Relaxed structures: W2MoVS8

The amount of Sb in W2MoVS8 was varied, by putting it in place of one S atom (site 6 of 8) in cells of 48 and 12 atoms. In each cell the atoms and the lattice relaxed.

Sb substituting for S (site 6 of 8) in W2MoVS8 (P3m1), 3.12% Sb, spin-polarized, relaxed in PBE+D3(BJ) (VASP):
{"group": "P3m1", "cell": {"a": 6.311, "c": 24.11}, "sites": [["Mo", "1a", 0, 0, 0.8804], ["Mo", "3d", 0.5003, 0.0005, 0.8807], ["S", "1a", 0, 0, 0.0644], ["S", "1a", 0, 0, 0.1868], ["S", "1a", 0, 0, 0.5563], ["S", "1c", "2/3", "1/3", 0.3061], ["S", "1c", "2/3", "1/3", 0.4365], ["S", "1c", "2/3", "1/3", 0.8155], ["S", "1c", "2/3", "1/3", 0.9455], ["S", "3d", 0, 0.5, 0.0643], ["S", "3d", 0.1664, 0.3329, 0.9454], ["S", "3d", 0.1667, 0.3333, 0.4366], ["S", "3d", 0.1667, 0.3333, 0.3061], ["S", "3d", 0.1675, 0.3349, 0.8159], ["S", "3d", 0.5, 0, 0.1868], ["S", "3d", 0.5003, 0.0006, 0.6859], ["S", "3d", 0.5005, 0.0011, 0.5555], ["Sb", "1a", 0, 0, 0.7068], ["V", "1c", "2/3", "1/3", 0.1255], ["V", "3d", 0.1667, 0.3333, 0.1256], ["W", "1a", 0, 0, 0.3714], ["W", "1c", "2/3", "1/3", 0.6209], ["W", "3d", 0, 0.5, 0.3714], ["W", "3d", 0.1666, 0.3331, 0.6204]]}

Sb substituting for S (site 6 of 8) in W2MoVS8 (P3m1), 12.5% Sb, spin-polarized, relaxed in PBE+D3(BJ) (VASP):
12
Lattice="3.1444 0 0 -1.5722 2.7231 0 0 0 24.7752" pbc="T T T"
S 1.572 0.908 1.648
V 0 0 3.13
S 1.572 0.908 4.609
S 0 0 7.495
W 1.572 0.908 9.072
S 0 0 10.649
S 1.572 0.908 13.58
W 0 0 15.125
Sb 1.572 0.908 17.381
S 0 0 20.42
Mo 1.572 0.908 21.986
S 0 0 23.556
